Monoclinic Ir2PdCuB2 from first principles

The starting structure is that of IrCuB (Fdd2), with half of the Cu replaced by Pd in one ordered arrangement.

The geometry is from PBE (VASP, 520 eV cutoff) under symmetry constraints. Values from the machine-learned potential PET-MAD-S 1.6 follow a separate relaxation.

Computing times, on virtual CPUs of a shared server
Method | k-points | One run
PBE (VASP) | 6×6×7 | 2.7 min on 4 CPUs
rSCAN (VASP) | 6×6×7 | 6.5 min on 12 CPUs
PET-MAD-S 1.6 | n/a | under 1 s on 1 CPU
One run is the wall time to compute the 12-atom cell from scratch, at fixed geometry with those k-points, plus any analysis of its bands, orbitals and charges, which differs between methods.

The density of states is a broadened average over interpolated bands, and can be 20% or more from the value at the Fermi level itself.

Method | Formation energy (eV/atom) | Volume per atom (Å³) | Bulk modulus (GPa) | Density of states within 0.4 eV of E_F (states/eV per atom)
PBE | −0.243 | 12.27 | n/a | 0.36
PET-MAD-S 1.6 | −0.297 | 12.04 | 220 | n/a

It has no band gap in PBE, and the states at the Fermi level are mainly Ir d and Pd d.

At 0 K, PET-MAD-S 1.6 finds no imaginary vibration in a supercell of 24 atoms.

The crystal is monoclinic (Cc). Its primitive cell in POSCAR format:
Ir2PdCuB2
1.0
-3.3178 -5.0378 -0.0183
-3.3178 5.0378 -0.0183
3.2934 0 -4.3868
B Cu Pd Ir
4 2 2 4
Direct
0.5857 0.3088 0.6145
0.7374 0.9488 0.8762
0.9488 0.7374 0.3762
0.3088 0.5857 0.1145
0.5531 0.0662 0.1815
0.0662 0.5531 0.6815
0.1098 0.1443 0.3394
0.1443 0.1098 0.8394
0.5923 0.6225 0.9622
0.3854 0.8952 0.5262
0.6225 0.5923 0.4622
0.8952 0.3854 0.0262